Relaxed structures: GaAl3N4

A uniaxial stress strained GaAl3N4 along [001]. Positive strain is tensile. The atoms and the rest of the lattice relaxed, so that the only stress is the imposed one.

GaAl3N4 (P-4m2), relaxed in PBE+D4 (VASP):
{"group": "P-4m2", "cell": {"a": 3.115, "c": 8.783}, "sites": [["Al", "1a", 0, 0, 0], ["Al", "2f", 0.5, 0.5, 0.2458], ["Ga", "1d", 0, 0, 0.5], ["N", "2g", 0, 0.5, 0.3672], ["N", "2g", 0, 0.5, 0.877]]}

GaAl3N4 (P-4m2), relaxed in SCAN (VASP):
{"group": "P-4m2", "cell": {"a": 3.111, "c": 8.777}, "sites": [["Al", "1a", 0, 0, 0], ["Al", "2f", 0.5, 0.5, 0.2459], ["Ga", "1d", 0, 0, 0.5], ["N", "2g", 0, 0.5, 0.3674], ["N", "2g", 0, 0.5, 0.8771]]}

GaAl3N4 (P-4m2), relaxed in PBE+D3(BJ) (CP2K):
{"group": "P-4m2", "cell": {"a": 3.121, "c": 8.802}, "sites": [["Al", "1a", 0, 0, 0], ["Al", "2f", 0.5, 0.5, 0.2451], ["Ga", "1d", 0, 0, 0.5], ["N", "2g", 0, 0.5, 0.3663], ["N", "2g", 0, 0.5, 0.8773]]}

GaAl3N4 (P-4m2), +1% uniaxial strain along [001], relaxed in PBEsol (Quantum ESPRESSO):
{"group": "P-4m2", "cell": {"a": 3.109, "c": 8.883}, "sites": [["Al", "1a", 0, 0, 0], ["Al", "2f", 0.5, 0.5, 0.2464], ["Ga", "1d", 0, 0, 0.5], ["N", "2g", 0, 0.5, 0.3682], ["N", "2g", 0, 0.5, 0.8767]]}

GaAl3N4 (P-4m2), +2% uniaxial strain along [001], relaxed in PBEsol (Quantum ESPRESSO):
{"group": "P-4m2", "cell": {"a": 3.098, "c": 8.971}, "sites": [["Al", "1a", 0, 0, 0], ["Al", "2f", 0.5, 0.5, 0.2465], ["Ga", "1d", 0, 0, 0.5], ["N", "2g", 0, 0.5, 0.3684], ["N", "2g", 0, 0.5, 0.8766]]}

GaAl3N4 (P-4m2), +3% uniaxial strain along [001], relaxed in PBEsol (Quantum ESPRESSO):
{"group": "P-4m2", "cell": {"a": 3.088, "c": 9.059}, "sites": [["Al", "1a", 0, 0, 0], ["Al", "2f", 0.5, 0.5, 0.2466], ["Ga", "1d", 0, 0, 0.5], ["N", "2g", 0, 0.5, 0.3685], ["N", "2g", 0, 0.5, 0.8766]]}

GaAl3N4 (P-4m2), +3% uniaxial strain along [001], relaxed in PBE+D4 (VASP):
{"group": "P-4m2", "cell": {"a": 3.084, "c": 9.047}, "sites": [["Al", "1a", 0, 0, 0], ["Al", "2f", 0.5, 0.5, 0.2461], ["Ga", "1d", 0, 0, 0.5], ["N", "2g", 0, 0.5, 0.3676], ["N", "2g", 0, 0.5, 0.8768]]}

GaAl3N4 (P-4m2), +3% uniaxial strain along [001], relaxed in SCAN (VASP):
{"group": "P-4m2", "cell": {"a": 3.081, "c": 9.041}, "sites": [["Al", "1a", 0, 0, 0], ["Al", "2f", 0.5, 0.5, 0.2462], ["Ga", "1d", 0, 0, 0.5], ["N", "2g", 0, 0.5, 0.3677], ["N", "2g", 0, 0.5, 0.877]]}

GaAl3N4 (P-4m2), +3% uniaxial strain along [001], relaxed in PBE+D3(BJ) (CP2K):
{"group": "P-4m2", "cell": {"a": 3.091, "c": 9.066}, "sites": [["Al", "1a", 0, 0, 0], ["Al", "2f", 0.5, 0.5, 0.2455], ["Ga", "1d", 0, 0, 0.5], ["N", "2g", 0, 0.5, 0.3667], ["N", "2g", 0, 0.5, 0.8772]]}

GaAl3N4 (P-4m2), +3% uniaxial strain along [001], other dimensions held, relaxed in PBEsol (Quantum ESPRESSO):
{"group": "P-4m2", "cell": {"a": 3.119, "c": 9.059}, "sites": [["Al", "1a", 0, 0, 0], ["Al", "2f", 0.5, 0.5, 0.2466], ["Ga", "1d", 0, 0, 0.5], ["N", "2g", 0, 0.5, 0.3684], ["N", "2g", 0, 0.5, 0.8766]]}
